Crystal record: Fe5Ag4Ni (Pmmm)

This crystal was modelled from Co5Pt4Ni (Pmmm) by replacing Co by Fe, then replacing Pt by Ag.

Our DFT code relaxed the cell in PBEsol, with our DFT code's soft PAW datasets, plane waves to 420 eV, Gaussian smearing of 0.1 eV. That geometry also served for the hybrid HSE06 (our DFT code) and r2SCAN (VASP). A copy was also relaxed with the machine-learned potential PET-OMat-S.

Computing times, on virtual CPUs of a shared AMD EPYC server
Method | k-points | One run
PBEsol (our DFT code) | 12×9×3 | 1.8 min on 1 CPU
r2SCAN (VASP) | 12×9×3 | not given
HSE06 (our DFT code) | 11×9×3 | 2 min on 16 CPUs
HISS (our DFT code) | 11×9×3 | 4.4 min on 16 CPUs
PET-OMat-S | n/a | under 1 s on 1 CPU
PBEsol+DMFT (w2dynamics) | 14×10×4 | not given
One run is the wall time to compute the 10-atom cell from scratch, at fixed geometry with those k-points, plus any analysis of its bands, orbitals and charges, which differs between methods. DMFT's k-points and times are for primitive cells, which can have fewer atoms, and one run covers its bands and all the iterations of its loop.

A machine-learned potential finds that this structure, once disturbed, distorts and gains at least 9 meV per atom. HSE06 tends to make a metal's bands too wide and its moments too large, so a GGA is often nearer to measurement. The density of states is a broadened average over interpolated bands, and can be 20% or more from the value at the Fermi level itself. Bulk Fe5Ag4Ni was computed with parallel spins. At its relaxed geometry under PBEsol, the lower of two antiparallel starts ends about 15 meV per magnetic atom higher, and no other order was tried.

Method | Formation energy (eV/atom) | Spin moment per atom (μB) | Volume per atom (Å³) | Density of states within 0.4 eV of E_F (states/eV per atom)
PBEsol | 0.370 | 1.45 | 13.53 | 0.87
HSE06 | n/a | 1.65 | n/a | 0.37
PET-OMat-S | 0.347 | n/a | 14.26 | n/a
r2SCAN | n/a | 1.55 | n/a | 0.65

It has no band gap in PBEsol, and the states at the Fermi level are mainly Fe d. It has none in HSE06 or HISS either. Dynamical mean-field theory (PBEsol+DMFT in w2dynamics; U = 6.6 eV and J = 0.82 eV on Fe d; U = 8.5 eV and J = 0.93 eV on Ni d) describes the paramagnet at 600 K. Such results depend on U and J. The paramagnet is a metal whose carriers scatter strongly off the large moments of Fe, so no mass enhancement is given. It has unscreened d moments of up to 2.6 μB.

At 0 K, PET-OMat-S finds almost no stiffness against one strain. In PBEsol it is unstable against its elements.

Orthorhombic, Pmmm (No. 47), with a = 2.640 Å, b = 3.847 Å, c = 13.318 Å
Fe 1a (0, 0, 0), 2q (0, 0, 0.2034), 2q (0, 0, 0.4119)
Ni 1h (1/2, 1/2, 1/2)
Ag 2t (1/2, 1/2, 0.1028), 2t (1/2, 1/2, 0.3080)